Ga2InB3As6 (P3m1)

This crystal was modelled from Ga2AlB3N6 (P3m1; itself made from BN by substitution) by replacing N by P, then replacing Al by In, then replacing P by As.

How was it computed?
We optimised the atoms and lattice with plane-wave rev-vdW-DF2 in VASP, keeping the symmetry.

Computing times, on virtual CPUs of a shared server
Method | k-points | One run
rev-vdW-DF2 (VASP) | 10×10×2 | 2.6 min on 8 CPUs
One run is the wall time to compute the 12-atom cell from scratch, at fixed geometry with those k-points, plus any analysis of its bands, orbitals and charges, which differs between methods.

An atom moved by 0.9 Å as the cell relaxed, so its bonds may not be those that it was built with. A machine-learned potential finds that this structure, once disturbed, distorts and gains at least 109 meV per atom. The density of states is a broadened average over interpolated bands, and can be 20% or more from the value at the Fermi level itself.

Where are the atoms?
data_Ga2InB3As6
_symmetry_space_group_name_H-M 'P3m1'
_symmetry_Int_Tables_number 156
_cell_length_a 3.487
_cell_length_b 3.487
_cell_length_c 19.848
_cell_angle_alpha 90
_cell_angle_beta 90
_cell_angle_gamma 120
loop_
_atom_site_label
_atom_site_fract_x
_atom_site_fract_y
_atom_site_fract_z
B1 0 0 0.1978
B2 0 0 0.1107
B3 0 0 0.9142
As1 0.6667 0.3333 0.0753
As2 0.3333 0.6667 0.2345
As3 0.6667 0.3333 0.3472
As4 0.3333 0.6667 0.5514
As5 0.6667 0.3333 0.7288
As6 0.3333 0.6667 0.9462
In1 0 0 0.4481
Ga1 0 0 0.6372
Ga2 0 0 0.8087

What does the calculation predict?
Formation energy (eV/atom): rev-vdW-DF2 gives 0.228
Volume per atom (Å³): rev-vdW-DF2 gives 17.41
Density of states within 0.4 eV of E_F (states/eV per atom): rev-vdW-DF2 gives 0.39

It has no band gap in rev-vdW-DF2, and the states at the Fermi level are mainly As p.

What is known of its stability?
In rev-vdW-DF2 it is unstable against its elements.